Relaxed structures: GaAlAs2

A uniaxial stress strained GaAlAs2 along [0001]. Positive strain is tensile. Indices refer to the conventional cell of the ordered crystal (R3m). On the cubic axes of the simpler crystal in which Al and Ga aren't told apart, [0001] is of the type <111>. The atoms and the rest of the lattice relaxed, so that the only stress is the imposed one.

GaAlAs2 (R3m), +1.2% uniaxial strain along [0001], relaxed in PBEsol (GPAW):
{"group": "R3m", "cell": {"a": 4.013, "c": 19.931}, "sites": [["Al", "3a", 0, 0, 0.0001], ["As", "3a", 0, 0, 0.1244], ["As", "3a", 0, 0, 0.625], ["Ga", "3a", 0, 0, 0.5005]]}

GaAlAs2 (R3m), +2.4% uniaxial strain along [0001], relaxed in PBEsol (GPAW):
{"group": "R3m", "cell": {"a": 4.004, "c": 20.167}, "sites": [["Al", "3a", 0, 0, 0.0004], ["As", "3a", 0, 0, 0.1242], ["As", "3a", 0, 0, 0.6247], ["Ga", "3a", 0, 0, 0.5008]]}

GaAlAs2 (R3m), +3.6% uniaxial strain along [0001], relaxed in PBEsol (GPAW):
{"group": "R3m", "cell": {"a": 3.996, "c": 20.404}, "sites": [["Al", "3a", 0, 0, 0.0006], ["As", "3a", 0, 0, 0.124], ["As", "3a", 0, 0, 0.6244], ["Ga", "3a", 0, 0, 0.501]]}

GaAlAs2 (R3m), +3.6% uniaxial strain along [0001], other dimensions held, relaxed in PBEsol (GPAW):
{"group": "R3m", "cell": {"a": 4.023, "c": 20.404}, "sites": [["Al", "3a", 0, 0, 0.9995], ["As", "3a", 0, 0, 0.3754], ["As", "3a", 0, 0, 0.8759], ["Ga", "3a", 0, 0, 0.4991]]}
